Relaxed structures: La3Si2N3O4

One point defect at a time was put into La3Si2N3O4: N vacancy (site 1 of 2); La vacancy (9-fold site); H interstitial. The perfect cell has 48 atoms. Its lattice was held, and the atoms relaxed.

La3Si2N3O4 (I-4m2), relaxed in r2SCAN+D3(BJ)-ATM:
{"group": "I-4m2", "cell": {"a": 3.655, "c": 21.211}, "sites": [["La", "2a", 0, 0, 0], ["La", "4e", 0, 0, 0.1805], ["N", "2b", 0, 0, 0.5], ["N", "4f", 0, 0.5, 0.595], ["O", "4e", 0, 0, 0.297], ["O", "4f", 0, 0.5, 0.096], ["Si", "4e", 0, 0, 0.4171]]}

A neutral N vacancy (site 1 of 2) in La3Si2N3O4 (I-4m2), 48-atom cell, relaxed in r2SCAN:
{"group": "C2", "cell": {"a": 10.356, "b": 10.356, "c": 10.955, "beta": 103.67}, "sites": [["La", "2a", 0, 0.0073, 0], ["La", "2a", 0, 0.4929, 0], ["La", "4c", 0.0907, 0.9948, 0.3623], ["La", "4c", 0.0913, 0.5052, 0.3628], ["La", "4c", 0.1546, 0.7505, 0.6406], ["La", "4c", 0.1661, 0.2498, 0.6419], ["La", "4c", 0.2431, 0.2501, 0.0004], ["N", "2a", 0, 0.7501, 0], ["N", "4c", 0.0773, 0.6258, 0.8087], ["N", "4c", 0.0813, 0.1247, 0.8136], ["N", "4c", 0.1743, 0.3761, 0.1864], ["N", "4c", 0.1744, 0.8725, 0.1914], ["N", "4c", 0.2496, 0.5, 0.998], ["O", "4c", 0.0753, 0.8754, 0.8094], ["O", "4c", 0.0779, 0.3769, 0.809], ["O", "4c", 0.0912, 0.25, 0.3681], ["O", "4c", 0.1072, 0.7493, 0.413], ["O", "4c", 0.1467, 0.4952, 0.5912], ["O", "4c", 0.1478, 0.005, 0.5887], ["O", "4c", 0.1715, 0.6253, 0.1905], ["O", "4c", 0.1733, 0.1228, 0.1918], ["Si", "4c", 0.0404, 0.7497, 0.1614], ["Si", "4c", 0.0495, 0.2505, 0.1986], ["Si", "4c", 0.2081, 0.4999, 0.8332], ["Si", "4c", 0.2096, 0.0003, 0.8378]]}

A neutral N vacancy (site 1 of 2) in La3Si2N3O4 (I-4m2), 48-atom cell, relaxed in PBEsol:
{"group": "C2", "cell": {"a": 10.351, "b": 10.351, "c": 10.754, "beta": 103.92}, "sites": [["La", "2a", 0, 0.0057, 0], ["La", "2a", 0, 0.4944, 0], ["La", "4c", 0.0907, 0.9955, 0.3629], ["La", "4c", 0.0912, 0.5046, 0.3633], ["La", "4c", 0.1551, 0.7503, 0.6395], ["La", "4c", 0.1648, 0.2499, 0.6393], ["La", "4c", 0.2445, 0.25, 0.0001], ["N", "2a", 0, 0.7502, 0], ["N", "4c", 0.0769, 0.6255, 0.8084], ["N", "4c", 0.08, 0.1254, 0.8122], ["N", "4c", 0.1731, 0.3756, 0.1874], ["N", "4c", 0.1744, 0.8733, 0.1921], ["N", "4c", 0.2498, 0.5, 0.9986], ["O", "4c", 0.0751, 0.8751, 0.8063], ["O", "4c", 0.077, 0.3755, 0.8075], ["O", "4c", 0.0928, 0.2501, 0.3746], ["O", "4c", 0.105, 0.7495, 0.4088], ["O", "4c", 0.1483, 0.4969, 0.5958], ["O", "4c", 0.1488, 0.0032, 0.5937], ["O", "4c", 0.1729, 0.124, 0.1924], ["O", "4c", 0.173, 0.6256, 0.1939], ["Si", "4c", 0.0417, 0.7498, 0.1659], ["Si", "4c", 0.0497, 0.2502, 0.1991], ["Si", "4c", 0.2071, 0.4998, 0.8297], ["Si", "4c", 0.2084, 0.0002, 0.8331]]}

A neutral H interstitial in La3Si2N3O4 (I-4m2), 48-atom cell, relaxed in r2SCAN:
49
Lattice="-7.3228 0 0 0 7.3228 0 1.8307 1.8307 -10.6452" pbc="T T T"
Si -0.047 3.579 -8.912
Si -3.73 3.682 -8.919
Si -3.728 7.301 -8.93
Si -0.043 7.405 -8.914
H 1.087 5.49 -8.669
N -3.64 1.826 -8.641
N -0.089 1.831 -8.615
O -5.544 3.615 -8.602
O -1.822 3.752 -8.615
N -3.77 5.493 -8.619
N 0.087 5.493 -8.606
O -1.817 7.233 -8.62
O -5.542 7.37 -8.609
La -5.52 1.829 -6.753
La -1.877 1.83 -6.769
La -1.837 5.494 -6.734
La -5.434 5.493 -6.582
O -3.696 3.672 -6.272
O 0.002 3.667 -6.283
O -3.697 7.312 -6.27
O 0.003 7.317 -6.28
O -1.856 1.83 -4.327
O -1.855 5.493 -4.335
O -5.511 1.828 -4.241
O -5.5 5.495 -4.137
La -0.044 3.647 -3.871
La -0.041 7.337 -3.861
La -3.656 3.645 -3.84
La -3.657 7.341 -3.848
N -3.677 1.826 -2.012
N -0.031 1.832 -2.025
O -5.509 3.658 -2.05
O -1.856 3.651 -2.022
N -3.667 5.497 -2.02
N -0.041 5.491 -2.035
O -5.518 7.329 -2.045
O -1.848 7.328 -2.032
Si -5.505 5.505 -1.867
Si -5.507 1.82 -1.824
Si -1.861 1.814 -1.759
Si -1.862 5.508 -1.767
La 0.01 3.667 -0.18
N -5.52 1.838 -0.03
N -1.852 1.826 -0.006
La -3.694 3.665 -0.041
N -5.52 5.486 -0.046
N -1.851 5.497 -0.01
La -3.72 7.319 -0.03
La -0.009 7.32 -0.039
